Relaxed structures: Hf3ZrIn3

One point defect at a time was put into Hf3ZrIn3: Zr interstitial; B interstitial. The perfect cell has 28 atoms. Its lattice was held, and the atoms relaxed.

Hf3ZrIn3 (P63/m), relaxed in PBEsol:
{"group": "P6_3/m", "cell": {"a": 8.328, "c": 4.983}, "sites": [["Hf", "6h", 0.0197, 0.7919, 0.75], ["In", "6h", 0.0834, 0.6211, 0.25], ["Zr", "2d", "1/3", "2/3", 0.75]]}

A neutral Zr interstitial in Hf3ZrIn3 (P63/m), 28-atom cell, relaxed in r2SCAN:
29
Lattice="8.4047 0 0 -4.2023 7.2787 0 0 0 10.0618" pbc="T T T"
In 4.889 0.555 1.13
Zr -0.057 4.851 1.079
In 2.349 2.817 1.227
Hf 3.12 5.844 1.228
Hf -2.347 7.231 1.203
Hf -0.816 1.659 1.292
In 5.397 3.995 1.332
Hf 1.125 1.733 3.774
Zr 4.264 1.83 3.77
In -1.567 3.234 3.774
Zr 3.475 4.087 3.775
In 0.913 4.577 3.766
Hf -3.549 6.236 3.779
In -0.861 6.522 3.776
Hf 2.154 7.247 3.772
In 5.401 3.995 6.218
Hf -0.812 1.656 6.252
In 2.355 2.815 6.32
Hf 3.122 5.842 6.319
Hf -2.345 7.23 6.344
In 4.891 0.555 6.415
Zr -0.05 4.847 6.463
Hf 6.673 0.159 8.804
Hf 1.067 1.589 8.804
Zr 4.245 2.456 8.805
In -1.278 3.278 8.802
In 1.984 4.545 8.805
Hf 5.075 5.567 8.807
In -0.682 6.752 8.803

A neutral B interstitial in Hf3ZrIn3 (P63/m), 28-atom cell, relaxed in r2SCAN:
{"group": "P-3", "cell": {"a": 8.405, "c": 10.062}, "sites": [["B", "1a", 0, 0, 0], ["Hf", "6g", 0.017, 0.2323, 0.872], ["Hf", "6g", 0.0183, 0.2278, 0.3781], ["In", "6g", 0.0779, 0.4552, 0.1268], ["In", "6g", 0.0845, 0.4632, 0.6243], ["Zr", "2d", "1/3", "2/3", 0.3725], ["Zr", "2d", "1/3", "2/3", 0.88]]}

A neutral B interstitial in Hf3ZrIn3 (P63/m), 28-atom cell, relaxed in PBEsol:
{"group": "P-3", "cell": {"a": 8.328, "c": 9.966}, "sites": [["B", "1a", 0, 0, 0], ["Hf", "6g", 0.0183, 0.2332, 0.871], ["Hf", "6g", 0.0197, 0.2272, 0.3782], ["In", "6g", 0.0788, 0.4559, 0.1264], ["In", "6g", 0.0863, 0.4654, 0.624], ["Zr", "2d", "1/3", "2/3", 0.3719], ["Zr", "2d", "1/3", "2/3", 0.8803]]}
